Relaxed structures from a DFT study of Na on Zr's site in Pb2ZrTiO6 (R3m)

They can include metastable forms and reference structures, such as a clean host or a free molecule. Learned potentials proposed many of the starting structures, and made any amorphous part.

A periodic cell (NaO36Pb12Ti6Zr5, charge -3), relaxed in r2SCAN:
60
Lattice="5.7339 -6.621 -4.7477 -2.867 8.2762 -4.7477 5.7339 6.621 4.7477" pbc="T T T"
O 4.123 2.459 -7.556
Ti 2.83 1.643 -6.234
O 4.371 0.913 -5.308
O 2.824 3.305 -5.282
O 4.341 5.736 -5.264
O 7.19 5.825 -5.302
O 5.657 -1.698 -5.226
O 1.425 5.885 -5.216
Pb 5.75 3.349 -4.793
Zr 5.699 -0.021 -3.894
Zr 2.824 4.948 -3.895
Zr 8.612 5.025 -3.883
O 4.111 -0.784 -2.861
O 5.86 1.771 -2.915
O 4.393 4.057 -2.919
O 7.081 4.153 -2.902
O 3.111 6.669 -2.852
O 4.178 9.172 -2.874
O 7.183 -0.829 -2.827
O 1.345 4.106 -2.822
O 8.723 6.705 -2.82
O 1.542 8.796 -2.792
O 7.173 8.985 -2.768
Pb 6.152 -3.514 -2.556
Pb -0.062 7.031 -2.563
Pb 5.589 6.584 -2.474
Pb 8.505 1.608 -2.444
Pb 2.822 1.672 -2.275
Ti 2.933 -1.706 -1.528
Ti 8.624 -1.676 -1.491
Ti 5.732 3.309 -1.533
Ti -0.051 3.376 -1.519
Ti 2.821 8.283 -1.489
O 4.387 2.44 -0.663
O 2.66 -0.099 -0.615
O 10.032 2.431 -0.569
O 1.324 2.487 -0.581
O 7.198 2.566 -0.562
O 5.66 4.98 -0.602
O 4.409 7.531 -0.588
O 4.329 12.264 -0.608
O 8.464 0.026 -0.549
O 1.511 7.341 -0.509
O 7.256 7.345 -0.484
O 2.826 9.901 -0.528
Pb 0.287 0.215 -0.089
Pb 8.532 4.957 -0.052
Pb 5.694 0.064 0.024
Pb 2.809 4.839 0.03
Pb 5.672 9.896 -0.033
Na 2.972 1.688 0.849
Zr 8.666 1.621 0.863
Zr 5.698 6.616 0.855
O 8.595 3.4 1.85
O 2.748 3.537 1.942
O 7.116 5.573 1.851
O 4.147 5.808 1.878
O 5.783 8.345 1.869
O 4.346 10.628 1.851
Pb 5.858 3.322 2.281

A periodic cell (NaO36Pb12Ti6Zr5, charge -1), relaxed in r2SCAN:
60
Lattice="5.7339 -6.621 -4.7477 -2.867 8.2762 -4.7477 5.7339 6.621 4.7477" pbc="T T T"
O 3.974 2.48 -7.432
Pb 3.165 4.792 -7.22
Ti 2.892 1.627 -6.162
O 5.745 -1.642 -5.314
O 4.151 0.764 -5.165
O 1.394 5.709 -5.244
O 4.263 5.8 -5.212
O 7.123 5.866 -5.184
O 2.726 3.281 -5.145
Pb 5.911 3.184 -4.926
Pb 2.868 -1.65 -4.759
Pb 0.226 3.299 -4.842
Pb -2.749 8.341 -4.675
Zr 5.723 -0.027 -3.909
Zr 8.673 4.937 -3.933
Zr 2.955 4.95 -3.822
O 7.271 -0.746 -2.856
O 5.796 1.772 -2.915
O 6.997 4.155 -2.947
O 1.256 4.255 -2.862
O 2.607 6.844 -2.901
O 4.271 -0.94 -2.823
O 8.468 6.65 -2.794
O 4.102 9.046 -2.813
O 7.075 8.951 -2.828
O 4.248 4.07 -2.595
Pb 6.023 6.689 -2.565
Pb 8.509 1.472 -2.458
Pb 0.121 6.407 -2.539
Pb 2.793 1.507 -2.278
Ti 5.859 3.419 -1.598
Ti 2.94 -1.702 -1.465
Ti 8.665 -1.702 -1.505
Ti -0.074 3.246 -1.498
Ti 2.986 8.187 -1.467
O 1.269 7.619 -0.691
O 2.632 9.941 -0.663
O 2.894 -0.101 -0.567
O 7.219 2.511 -0.643
O 1.416 2.577 -0.587
O 7.033 7.488 -0.551
O 8.457 0.017 -0.533
O 10.079 2.405 -0.463
O 4.361 2.549 -0.489
O 5.875 4.951 -0.493
O 4.316 12.408 -0.472
O 4.183 7.412 -0.427
Pb 5.793 -0.144 -0.274
Pb 2.776 4.574 -0.053
O 4.889 1.799 0.682
Na 2.788 1.525 0.948
Zr 8.536 1.639 0.871
Zr 5.725 6.6 0.891
O 8.438 3.393 1.877
O 7.292 5.823 1.892
O 5.819 8.396 1.894
O 4.305 10.671 1.949
O 2.701 3.488 2.01
O 4.262 5.754 2.011
Pb 5.826 3.402 2.228

A periodic cell (NaO36Pb12Ti6Zr5, charge +1), relaxed in r2SCAN:
60
Lattice="5.7339 -6.621 -4.7477 -2.867 8.2762 -4.7477 5.7339 6.621 4.7477" pbc="T T T"
O 4.02 2.572 -7.461
Ti 2.951 1.687 -6.201
O 5.577 -1.628 -5.352
O 4.378 5.59 -5.428
O 1.399 5.673 -5.411
O 7.174 5.805 -5.357
O 4.252 0.833 -5.212
O 2.688 3.286 -5.183
Pb 2.974 -1.645 -4.975
Pb 0.15 3.408 -4.891
Pb 5.792 3.312 -4.829
Zr 5.773 -0.044 -3.896
Zr 2.907 5.038 -3.906
Zr 8.579 5.029 -3.916
O 2.643 6.829 -2.98
O 7.302 -1.134 -2.93
O 4.182 -0.976 -2.911
O 5.83 1.693 -2.925
O 7.017 4.137 -2.896
O 1.235 4.262 -2.897
O 4.289 4.101 -2.798
O 8.472 6.726 -2.798
O 7.073 9.075 -2.803
O 1.599 9.24 -2.768
Pb 8.544 1.948 -2.65
O 4.174 9.087 -2.731
Pb 5.753 -3.432 -2.491
Pb 0.146 6.554 -2.504
Pb 5.984 6.77 -2.535
O 1.427 10.607 -2.48
Pb 2.878 1.787 -2.331
Ti 2.952 -1.604 -1.55
Ti -0.078 3.329 -1.527
Ti 5.734 3.364 -1.506
Ti 2.961 8.27 -1.47
Ti 8.574 -1.533 -1.448
O 4.38 2.401 -0.67
O 1.317 2.508 -0.665
O 2.957 -0.098 -0.557
O 7.156 2.429 -0.646
O 1.438 7.255 -0.609
O 4.273 12.308 -0.587
O 8.525 -0.049 -0.489
O 4.189 7.199 -0.532
O 7.072 7.419 -0.532
O 10.007 2.519 -0.446
O 5.793 4.86 -0.404
O 2.784 9.697 -0.297
Pb 5.466 0.269 -0.185
Pb 2.934 5.074 -0.239
Pb 0.14 0.292 0.037
Na 2.772 1.749 0.788
Zr 8.489 1.664 0.827
Zr 5.732 6.707 0.831
O 8.192 3.456 1.788
O 4.236 5.371 1.817
O 5.588 8.408 1.858
O 4.185 10.696 1.98
O 7.047 5.765 2.087
Pb 5.933 3.821 2.285

A periodic cell (NaO36Pb12Ti6Zr5, charge +3), relaxed in r2SCAN:
60
Lattice="5.7339 -6.621 -4.7477 -2.867 8.2762 -4.7477 5.7339 6.621 4.7477" pbc="T T T"
O 3.849 2.542 -7.615
O 3.02 -0.053 -7.327
Ti 2.838 1.739 -6.272
O 4.614 5.255 -5.475
O 5.503 -1.504 -5.445
O 1.605 5.96 -5.418
O 4.509 1.281 -5.257
O 2.619 3.325 -5.252
O 7.272 6.117 -5.101
Pb 0.074 3.248 -4.833
Pb 5.489 3.245 -4.672
Zr 5.762 -0.089 -3.896
Zr 8.643 5.022 -3.893
Zr 2.784 5.07 -3.933
O 6.978 4.009 -3.149
O 4.05 -0.827 -3.012
O 4.287 3.971 -2.956
O 2.871 6.908 -2.97
O 3.766 9.404 -3.049
O 7.149 -1.268 -2.948
O 5.856 1.68 -2.9
O 1.228 4.344 -2.915
O 6.926 8.814 -2.715
Pb 5.827 -3.438 -2.566
Pb 8.512 1.866 -2.645
Pb 5.924 6.618 -2.506
Pb -0.053 6.667 -2.481
O 1.117 11.106 -2.466
Pb 2.844 1.744 -2.364
Pb 3.368 11.506 -2.315
O 0.865 9.849 -1.926
Ti 2.993 -1.632 -1.574
Ti -0.069 3.328 -1.518
Ti 5.725 3.312 -1.497
Ti 2.97 8.22 -1.465
Ti 8.739 -1.626 -1.424
O 2.68 -0.063 -0.702
O 7.274 2.558 -0.685
O 4.438 2.399 -0.622
O 1.432 2.796 -0.594
O 5.694 4.949 -0.626
O 1.567 7.384 -0.551
O 4.386 7.479 -0.609
O 3.073 9.955 -0.584
O 8.261 -0.112 -0.497
O 4.414 12.332 -0.461
O 10.129 2.383 -0.417
O 7.248 7.249 -0.405
Pb 5.727 0.224 -0.287
Pb 0.262 0.114 -0.177
Pb 2.808 4.908 -0.183
Pb 8.506 5.044 -0.244
Na 2.818 1.627 0.781
Zr 8.641 1.602 0.772
Zr 5.686 6.557 0.886
O 4.087 5.587 1.845
O 6.959 5.314 1.922
O 8.487 3.219 2.008
O 5.821 8.292 1.965
O 4.194 10.503 1.96

A periodic cell (NaO36Pb12Ti6Zr5, charge -2, atomic moments summing to 0.9 μB), relaxed in r2SCAN:
60
Lattice="5.7339 -6.621 -4.7477 -2.867 8.2762 -4.7477 5.7339 6.621 4.7477" pbc="T T T"
O 3.089 0.112 -7.619
O 4.066 2.555 -7.54
Ti 2.832 1.669 -6.232
O 4.412 0.985 -5.317
O 2.72 3.294 -5.265
O 4.369 5.674 -5.264
O 7.227 5.926 -5.295
O 5.561 -1.69 -5.236
O 1.444 5.951 -5.202
Pb 5.738 3.328 -4.806
Zr 5.68 -0.016 -3.878
Zr 2.83 4.951 -3.884
Zr 8.608 5.018 -3.899
O 5.966 1.779 -2.928
O 4.325 3.952 -2.903
O 7.025 4.267 -2.892
O 4.131 9.273 -2.869
O 7.119 -0.919 -2.825
O 4.077 -0.707 -2.835
O 1.296 4.203 -2.797
O 3.176 6.665 -2.836
O 1.519 8.717 -2.784
O 7.126 8.912 -2.773
Pb 6.177 -3.441 -2.558
Pb 8.528 1.611 -2.469
Pb 5.653 6.593 -2.476
Pb -0.037 6.905 -2.532
Pb 2.828 1.667 -2.286
Ti 2.925 -1.724 -1.533
Ti 8.641 -1.661 -1.487
Ti 5.729 3.308 -1.53
Ti -0.038 3.379 -1.526
Ti 2.818 8.26 -1.484
O 4.472 2.31 -0.656
O 2.557 -0.116 -0.618
O 10.081 2.348 -0.572
O 1.354 2.545 -0.561
O 7.247 2.671 -0.556
O 5.535 4.971 -0.591
O 4.452 7.614 -0.576
O 4.357 12.177 -0.633
O 8.365 0.039 -0.545
O 1.57 7.246 -0.5
O 7.283 7.263 -0.522
O 2.72 9.893 -0.519
Pb 8.533 4.937 -0.074
Pb 5.675 9.879 -0.066
Pb 5.695 0.064 0.016
Pb 0.292 0.255 -0.047
Pb 2.818 4.876 0.005
Zr 8.668 1.631 0.857
Na 2.984 1.673 0.865
Zr 5.707 6.611 0.857
O 8.71 3.413 1.838
O 7.084 5.5 1.831
O 4.086 5.917 1.878
O 5.885 8.343 1.872
O 4.299 10.568 1.857
O 2.818 3.552 1.953
Pb 5.846 3.27 2.257

A periodic cell (NaO36Pb12Ti6Zr5, atomic moments summing to 0.9 μB), relaxed in r2SCAN:
60
Lattice="5.7339 -6.621 -4.7477 -2.867 8.2762 -4.7477 5.7339 6.621 4.7477" pbc="T T T"
O 3.973 2.564 -7.505
Ti 2.94 1.7 -6.221
O 4.371 5.577 -5.422
O 1.455 5.761 -5.378
O 5.562 -1.64 -5.334
O 7.113 5.769 -5.339
O 4.283 0.859 -5.237
O 2.666 3.283 -5.186
Pb 2.966 -1.586 -4.884
Pb 0.158 3.367 -4.876
Pb 5.74 3.395 -4.771
Zr 8.604 5.044 -3.97
Zr 5.779 -0.011 -3.885
Zr 2.899 5.053 -3.912
O 2.691 6.829 -2.962
O 7.256 -1.172 -2.926
O 4.228 -0.887 -2.882
O 7.036 4.136 -2.9
O 1.226 4.283 -2.902
O 5.84 1.691 -2.849
O 4.287 4.089 -2.797
O 8.505 6.705 -2.813
O 7.051 8.99 -2.811
O 4.083 9.177 -2.786
O 1.417 9.075 -2.703
Pb 8.58 1.982 -2.629
Pb 5.692 -3.329 -2.5
Pb 0.112 6.563 -2.482
Pb 6.002 6.728 -2.515
Pb 2.897 1.758 -2.325
O 1.092 10.37 -2.31
Ti 2.91 -1.631 -1.537
Ti 8.588 -1.514 -1.457
Ti -0.067 3.34 -1.541
Ti 5.742 3.374 -1.495
Ti 2.979 8.279 -1.473
O 1.334 2.529 -0.698
O 2.95 -0.068 -0.597
O 4.412 2.414 -0.605
O 7.198 2.532 -0.595
O 1.481 7.228 -0.585
O 4.238 7.269 -0.553
O 4.324 12.337 -0.577
O 8.48 -0.04 -0.494
O 10.054 2.414 -0.509
O 5.734 4.928 -0.481
O 7.101 7.394 -0.541
O 2.798 9.721 -0.324
Pb 5.447 0.233 -0.217
Pb 2.93 5.133 -0.224
Pb 0.108 0.293 0.018
Na 2.721 1.725 0.733
Zr 8.523 1.685 0.842
Zr 5.75 6.666 0.865
O 8.577 3.431 1.825
O 4.186 5.518 1.838
O 5.652 8.417 1.82
O 7.168 5.723 1.958
O 4.194 10.678 1.951
Pb 5.892 3.607 2.162

A periodic cell (NaO36Pb12Ti6Zr5, charge +2, atomic moments summing to 0.9 μB), relaxed in r2SCAN:
60
Lattice="5.7339 -6.621 -4.7477 -2.867 8.2762 -4.7477 5.7339 6.621 4.7477" pbc="T T T"
O 3.884 2.528 -7.621
Ti 2.867 1.721 -6.274
O 5.487 -1.532 -5.43
O 1.596 5.879 -5.438
O 4.558 5.342 -5.323
O 4.528 1.268 -5.244
O 2.67 3.295 -5.227
O 7.278 6.106 -5.146
Pb 0.06 3.304 -4.855
Pb 5.392 3.261 -4.55
Zr 8.636 4.985 -3.976
Zr 5.813 -0.085 -3.91
Zr 2.762 5.072 -3.923
O 6.915 4.079 -3.132
O 4.165 -0.825 -2.967
O 2.76 6.885 -2.984
O 3.912 9.237 -3.017
O 7.191 -1.283 -2.942
O 5.854 1.712 -2.911
O 1.167 4.344 -2.935
O 4.219 3.967 -2.846
O 8.738 6.577 -2.676
O 6.993 8.845 -2.735
Pb 8.599 1.83 -2.602
Pb 5.815 -3.414 -2.548
Pb -0.041 6.637 -2.495
Pb 5.997 6.613 -2.501
O 0.624 11.246 -2.433
Pb 2.859 1.665 -2.33
O 0.585 10.012 -1.87
Ti 2.95 -1.654 -1.57
Ti -0.05 3.314 -1.535
Ti 5.752 3.298 -1.452
Ti 3.021 8.205 -1.462
Ti 8.724 -1.631 -1.436
O 7.302 2.555 -0.682
O 2.75 -0.107 -0.628
O 4.497 2.351 -0.559
O 1.446 2.768 -0.628
O 5.717 4.929 -0.566
O 1.592 7.295 -0.571
O 4.41 7.461 -0.602
O 2.875 9.872 -0.593
O 8.307 -0.091 -0.543
O 10.129 2.348 -0.481
O 7.255 7.269 -0.484
O 4.449 12.266 -0.505
Pb 5.773 0.137 -0.257
Pb 2.87 4.948 -0.17
Pb 8.595 5.006 -0.163
Pb 0.243 0.096 -0.132
Na 2.82 1.59 0.738
Zr 8.627 1.602 0.818
Zr 5.77 6.584 0.897
O 4.131 5.615 1.838
O 8.582 3.314 1.867
O 7.162 5.587 1.92
O 5.824 8.345 1.914
O 4.176 10.494 1.916
Pb 6.066 3.323 2.192

A periodic cell (NaO36Pb12Ti6Zr5, charge +3), relaxed in r2SCAN:
60
Lattice="5.7339 -6.621 -4.7477 -2.867 8.2762 -4.7477 5.7339 6.621 4.7477" pbc="T T T"
O 4.161 1.965 -7.497
O 1.603 2.725 -7.505
Ti 2.87 1.713 -6.209
O 7.062 5.462 -5.386
O 1.294 5.575 -5.324
O 4.182 6.1 -5.315
O 4.112 0.527 -5.218
O 3.081 3.282 -5.183
Pb 0.076 3.323 -4.954
Pb 5.713 3.406 -4.935
Zr 5.672 0.055 -3.885
Zr 2.806 5.066 -3.891
Zr 8.592 4.911 -3.833
O 7.56 -0.631 -3.031
O 4.674 4.79 -2.962
O 4.37 -1.176 -2.869
O 1.665 -0.736 -2.894
O 7.18 3.778 -2.928
O 2.442 6.878 -2.919
O 8.207 -3.149 -2.784
O 5.417 1.764 -2.785
O 1.51 3.954 -2.838
O 7.894 6.609 -2.839
O 4.693 8.359 -2.843
O 2.212 9.605 -2.85
O -1.292 4.386 -2.69
Pb 5.75 -3.364 -2.577
Pb 8.593 1.601 -2.593
Pb -0.012 6.6 -2.502
Pb 2.797 1.738 -2.352
Pb 5.756 6.586 -2.284
Pb 2.917 11.555 -2.268
Ti 5.84 3.338 -1.564
Ti 8.548 -1.695 -1.488
Ti 2.901 -1.608 -1.531
Ti -0.044 3.229 -1.546
Ti 2.85 8.176 -1.449
O 8.881 0.031 -0.692
O 4.059 3.145 -0.747
O 6.131 5.062 -0.693
O 3.068 -0.108 -0.573
O 6.888 7.644 -0.563
O 1.277 7.781 -0.559
O 4.092 12.596 -0.552
O 6.976 2.329 -0.526
O 1.312 2.448 -0.536
O 0.508 4.998 -0.5
O 4.068 7.009 -0.516
O 3.22 9.874 -0.477
O 9.987 2.703 -0.419
Pb 5.652 0.077 -0.09
Pb 8.605 4.955 -0.143
Pb 0.214 0.08 -0.047
Pb 2.606 4.499 0.097
Zr 8.657 1.537 0.812
Zr 5.767 6.549 0.91
Na 2.957 1.529 1.012
O 4.616 5.033 1.762
O 7.924 3.147 1.96
O 5.487 8.31 1.972

A periodic cell (NaO36Pb12Ti6Zr5, charge +1), relaxed in r2SCAN:
60
Lattice="5.7339 -6.621 -4.7477 -2.867 8.2762 -4.7477 5.7339 6.621 4.7477" pbc="T T T"
O 3.304 0.267 -7.664
O 3.52 3.008 -7.59
Pb 2.847 4.994 -7.021
Ti 2.856 1.609 -6.238
O 4.388 5.429 -5.382
O 5.475 -1.615 -5.334
O 4.415 1.092 -5.318
O 1.647 5.968 -5.325
O 7.26 6.069 -5.262
O 2.535 3.262 -5.238
Pb 5.767 3.343 -4.855
Zr 5.693 -0.001 -3.898
Zr 8.675 5.115 -3.936
Zr 2.917 4.881 -3.826
O 3.586 -3.403 -2.868
O 6.81 -1.452 -2.886
O 4.068 -0.645 -2.884
O 0.187 1.741 -2.892
O 4.299 3.79 -2.887
O 6.864 4.756 -2.865
O 3.595 6.633 -2.873
O 6.78 8.368 -2.859
O 6.063 1.76 -2.837
O 1.271 4.343 -2.819
O 4.103 9.388 -2.817
O 1.572 8.573 -2.739
Pb 8.662 1.628 -2.546
Pb 0.047 6.588 -2.515
Pb 2.845 1.676 -2.299
Pb 5.71 6.567 -2.245
Ti 8.681 -1.733 -1.522
Ti 2.857 -1.624 -1.541
Ti 5.72 3.248 -1.494
Ti -0.048 3.344 -1.512
Ti 2.843 8.299 -1.426
O 8.244 0.031 -0.662
O 2.666 -0.131 -0.56
O 10.108 2.276 -0.605
O 1.401 2.655 -0.601
O 5.464 5.012 -0.595
O 7.315 7.138 -0.574
O 4.571 7.638 -0.596
O 4.454 12.199 -0.601
O 4.491 2.36 -0.536
O 7.266 2.758 -0.479
O 2.646 9.924 -0.454
O 1.667 7.212 -0.395
Pb 0.148 0.244 -0.131
Pb 8.639 4.897 -0.14
Pb 5.711 9.912 -0.13
Pb 5.609 0.034 -0.045
Pb 2.795 4.671 -0.034
Zr 8.555 1.516 0.784
Zr 5.721 6.581 0.943
Na 2.813 1.575 1.004
O 7.155 5.404 1.849
O 4.02 6.026 1.888
O 4.225 10.626 1.891
O 3.205 3.525 1.971
Pb 5.636 3.198 2.147

A periodic cell (NaO36Pb12Ti6Zr5, charge -1), relaxed in r2SCAN:
60
Lattice="5.7339 -6.621 -4.7477 -2.867 8.2762 -4.7477 5.7339 6.621 4.7477" pbc="T T T"
O 3.069 0.035 -7.596
O 3.953 2.564 -7.562
Ti 2.891 1.676 -6.266
O 4.418 1.025 -5.316
O 2.594 3.316 -5.311
O 1.507 6.031 -5.28
O 5.509 -1.678 -5.172
O 4.431 5.609 -5.17
O 7.27 5.953 -5.243
Pb 2.86 -1.569 -4.858
Pb 5.699 3.305 -4.852
Zr 5.763 0.054 -3.86
Zr 8.596 4.932 -3.854
Zr 2.769 4.976 -3.866
O 3.276 -3.134 -2.895
O 3.91 -0.241 -2.884
O 0.72 1.667 -2.909
O 6.054 1.808 -2.904
O 3.95 3.525 -2.879
O 6.864 4.318 -2.886
O 1.112 4.415 -2.868
O 1.555 8.757 -2.779
O 7.066 8.879 -2.792
O 4.182 9.251 -2.807
O 7.089 -0.955 -2.742
O 3.153 6.6 -2.739
Pb 5.88 -3.448 -2.493
Pb 8.642 1.514 -2.479
Pb 5.752 6.71 -2.5
Pb 0.016 6.896 -2.549
Pb 2.856 1.657 -2.085
Ti 2.799 -1.749 -1.519
Ti 5.808 3.276 -1.504
Ti -0.018 3.444 -1.491
Ti 2.851 8.262 -1.477
Ti 8.603 -1.687 -1.439
O 2.519 -0.047 -0.673
O 4.487 2.184 -0.663
O 1.571 2.781 -0.665
O 10.216 2.298 -0.567
O 5.439 4.905 -0.565
O 7.286 7.168 -0.594
O 8.426 0.052 -0.497
O 7.24 2.707 -0.496
O 1.542 7.275 -0.492
O 2.654 9.908 -0.509
O 4.42 12.2 -0.529
O 4.454 7.657 -0.449
Pb 0.096 0.053 -0.052
Pb 5.744 9.864 -0.114
Pb 5.671 0.062 -0.009
Pb 2.867 4.864 -0.014
Zr 5.778 6.548 0.835
Na 2.876 1.673 0.929
Zr 8.629 1.676 0.872
O 7.102 5.353 1.814
O 4.264 10.404 1.887
O 3.08 3.605 1.98
O 4.184 6.044 1.975
Pb 5.529 3.216 2.258

A periodic cell (NaO36Pb12Ti6Zr5, charge -1), relaxed in HSE06:
60
Lattice="5.7339 -6.621 -4.7477 -2.867 8.2762 -4.7477 5.7339 6.621 4.7477" pbc="T T T"
Pb 2.954 1.707 -9.38
O 3.948 2.476 -7.436
Pb 3.155 4.812 -7.181
Ti 2.906 1.639 -6.144
O 5.744 -1.635 -5.33
O 1.39 5.734 -5.261
O 4.168 0.795 -5.184
O 2.73 3.29 -5.158
O 4.26 5.798 -5.232
O 7.121 5.851 -5.211
Pb 5.921 3.16 -4.862
Pb 0.232 3.313 -4.784
Pb 2.867 -1.655 -4.717
Zr 5.714 -0.031 -3.898
Zr 8.682 4.935 -3.921
Zr 2.967 4.952 -3.818
O 7.257 -0.752 -2.875
O 5.806 1.765 -2.932
O 7.023 4.14 -2.936
O 1.276 4.256 -2.871
O 2.627 6.839 -2.901
O 4.258 -0.94 -2.845
O 8.466 6.65 -2.813
O 7.055 8.952 -2.839
O 4.09 9.054 -2.83
O 4.283 4.079 -2.645
Pb 0.157 6.382 -2.513
Pb 6.048 6.705 -2.544
Pb 8.494 1.449 -2.445
Pb 2.781 1.511 -2.253
Ti 5.869 3.44 -1.59
Ti 2.938 -1.71 -1.453
Ti 8.673 -1.716 -1.492
Ti -0.083 3.24 -1.481
Ti 2.998 8.186 -1.46
O 7.206 2.51 -0.652
O 1.29 7.609 -0.703
O 2.652 9.932 -0.663
O 2.875 -0.11 -0.595
O 8.466 0.018 -0.552
O 1.393 2.584 -0.597
O 7.048 7.476 -0.557
O 10.066 2.436 -0.471
O 4.37 2.543 -0.517
O 5.855 4.949 -0.508
O 4.197 7.429 -0.45
O 4.311 12.397 -0.489
Pb 5.794 -0.136 -0.239
Pb 2.775 4.598 0.002
O 4.854 1.821 0.632
Zr 8.528 1.632 0.871
Zr 5.725 6.604 0.904
Na 2.774 1.517 0.965
O 8.441 3.386 1.869
O 7.27 5.801 1.877
O 5.81 8.39 1.896
O 4.322 10.676 1.927
O 2.701 3.503 2.01
O 4.252 5.748 1.984
Pb 5.827 3.373 2.238

A periodic cell (NaO36Pb12Ti6Zr5, charge -3), relaxed in HSE06:
60
Lattice="5.7339 -6.621 -4.7477 -2.867 8.2762 -4.7477 5.7339 6.621 4.7477" pbc="T T T"
O 4.117 2.446 -7.56
Ti 2.828 1.651 -6.23
O 4.353 0.895 -5.319
O 2.845 3.3 -5.294
O 4.334 5.756 -5.281
O 7.183 5.82 -5.314
O 5.67 -1.701 -5.238
O 1.403 5.862 -5.226
Pb 5.744 3.335 -4.739
Pb 2.843 8.335 -4.681
Zr 5.696 -0.02 -3.882
Zr 2.824 4.945 -3.888
Zr 8.61 5.025 -3.869
O 4.126 -0.81 -2.872
O 5.828 1.765 -2.925
O 4.388 4.058 -2.931
O 7.08 4.137 -2.923
O 3.086 6.656 -2.863
O 4.189 9.149 -2.903
O 7.188 -0.815 -2.845
O 1.342 4.092 -2.849
O 8.695 6.702 -2.835
O 1.558 8.785 -2.792
O 7.177 8.996 -2.788
Pb 6.157 -3.506 -2.529
Pb 5.584 6.596 -2.455
Pb -0.053 7.03 -2.517
Pb 8.515 1.601 -2.42
Pb 2.824 1.678 -2.257
Ti 2.939 -1.709 -1.517
Ti 8.63 -1.682 -1.474
Ti 5.737 3.309 -1.521
Ti -0.05 3.381 -1.5
Ti 2.813 8.287 -1.474
O 4.391 2.463 -0.675
O 2.679 -0.112 -0.636
O 8.508 0.026 -0.571
O 1.313 2.485 -0.612
O 7.191 2.55 -0.589
O 10.026 2.45 -0.579
O 5.672 4.977 -0.621
O 4.388 7.504 -0.606
O 2.847 9.9 -0.551
O 4.31 12.294 -0.617
O 1.497 7.366 -0.523
O 7.242 7.374 -0.511
Pb 0.29 0.202 -0.055
Pb 8.535 4.956 -0.006
Pb 5.676 9.893 0.009
Pb 2.819 4.864 0.069
Zr 5.7 6.62 0.85
Zr 8.672 1.621 0.87
Na 2.983 1.694 0.862
O 8.58 3.398 1.842
O 7.125 5.593 1.828
O 5.749 8.345 1.846
O 4.353 10.653 1.846
O 2.738 3.553 1.948
O 4.163 5.793 1.861
Pb 5.87 3.328 2.317

A periodic cell (NaO36Pb12Ti6Zr5, charge -2, net moment 1 μB), relaxed in HSE06:
60
Lattice="5.7339 -6.621 -4.7477 -2.867 8.2762 -4.7477 5.7339 6.621 4.7477" pbc="T T T"
O 4.02 2.503 -7.535
Ti 2.904 1.696 -6.236
O 5.627 -1.665 -5.299
O 4.325 0.867 -5.317
O 1.386 5.834 -5.258
O 4.295 5.77 -5.275
O 7.147 5.855 -5.275
O 2.766 3.281 -5.229
Pb 0.043 3.322 -4.75
Pb 5.753 3.334 -4.727
Zr 5.723 -0.009 -3.871
Zr 2.855 4.962 -3.914
Zr 8.616 4.996 -3.908
O 4.125 -0.819 -2.877
O 5.795 1.774 -2.924
O 4.326 4.085 -2.883
O 1.292 4.185 -2.866
O 7.033 4.177 -2.922
O 8.654 6.684 -2.861
O 2.856 6.788 -2.901
O 1.545 8.584 -2.858
O 4.141 9.191 -2.909
O 7.138 -0.882 -2.827
O 7.099 8.939 -2.763
Pb 6.158 -3.397 -2.551
Pb 8.576 1.626 -2.407
Pb -0.007 6.689 -2.438
Pb 5.908 6.657 -2.437
Pb 2.866 1.672 -2.253
Ti 2.943 -1.689 -1.523
Ti 8.66 -1.683 -1.487
Ti -0.036 3.348 -1.507
Ti 5.732 3.331 -1.505
Ti 2.878 8.238 -1.425
O 2.652 -0.107 -0.647
O 8.445 0.027 -0.563
O 10.036 2.426 -0.575
O 1.335 2.54 -0.603
O 4.391 2.462 -0.646
O 7.181 2.543 -0.601
O 5.657 4.96 -0.568
O 7.201 7.328 -0.561
O 4.357 7.492 -0.598
O 2.721 9.89 -0.594
O 4.298 12.278 -0.618
O 1.49 7.342 -0.509
Pb 5.839 0.096 -0.083
Pb 0.294 0.142 -0.048
Pb 8.561 4.997 -0.024
Pb 2.891 4.791 0.058
Na 2.965 1.614 0.883
Zr 8.665 1.625 0.872
Zr 5.717 6.624 0.863
O 8.535 3.397 1.84
O 7.125 5.609 1.838
O 4.318 10.63 1.845
O 4.14 5.831 1.883
O 5.778 8.367 1.851
O 2.762 3.522 1.969
Pb 5.975 3.307 2.24

A periodic cell (NaO36Pb12Ti6Zr5, charge +1), relaxed in HSE06:
60
Lattice="5.7339 -6.621 -4.7477 -2.867 8.2762 -4.7477 5.7339 6.621 4.7477" pbc="T T T"
O 4.063 2.459 -7.439
Pb 2.885 4.8 -7.166
Ti 2.964 1.666 -6.191
O 5.602 -1.62 -5.387
O 1.381 5.648 -5.422
O 4.36 5.653 -5.426
O 7.16 5.81 -5.324
O 4.172 0.772 -5.171
O 2.735 3.298 -5.234
Pb 3.016 -1.611 -4.961
Pb 5.776 3.253 -4.785
Pb 0.116 3.432 -4.837
Pb 5.842 -6.377 -4.652
Zr 5.801 -0.072 -3.901
Zr 2.908 5.046 -3.903
Zr 8.564 5.043 -3.878
O 4.206 -1.079 -2.942
O 7.354 -1.086 -2.949
O 5.765 1.647 -2.94
O 7.086 4 -2.887
O 4.335 4.102 -2.868
O 1.283 4.196 -2.906
O 2.609 6.789 -2.947
O 7.136 9.109 -2.897
O 8.43 6.701 -2.754
O 1.763 9.327 -2.832
O 4.344 8.881 -2.678
Pb 8.54 1.966 -2.597
O 1.536 10.68 -2.633
Pb 0.176 6.558 -2.501
Pb 5.911 6.878 -2.534
Pb 2.852 1.833 -2.353
Ti 2.973 -1.599 -1.564
Ti -0.09 3.314 -1.508
Ti 5.715 3.391 -1.498
Ti 2.965 8.295 -1.456
Ti 8.572 -1.522 -1.43
O 4.334 2.435 -0.737
O 3.013 -0.109 -0.621
O 7.058 2.365 -0.598
O 1.254 2.487 -0.645
O 1.364 7.368 -0.623
O 8.561 -0.034 -0.522
O 9.908 2.611 -0.479
O 5.754 4.886 -0.472
O 6.996 7.51 -0.544
O 4.241 12.402 -0.544
O 4.106 7.179 -0.447
O 2.856 9.748 -0.387
Pb 5.46 0.332 -0.227
Pb 2.992 5.074 -0.198
Na 2.773 1.712 0.801
Zr 8.453 1.678 0.839
Zr 5.731 6.728 0.824
O 4.278 5.315 1.837
O 8.071 3.385 1.855
O 5.544 8.387 1.888
O 4.232 10.716 1.924
O 7.066 5.745 2.019
Pb 5.926 3.89 2.406
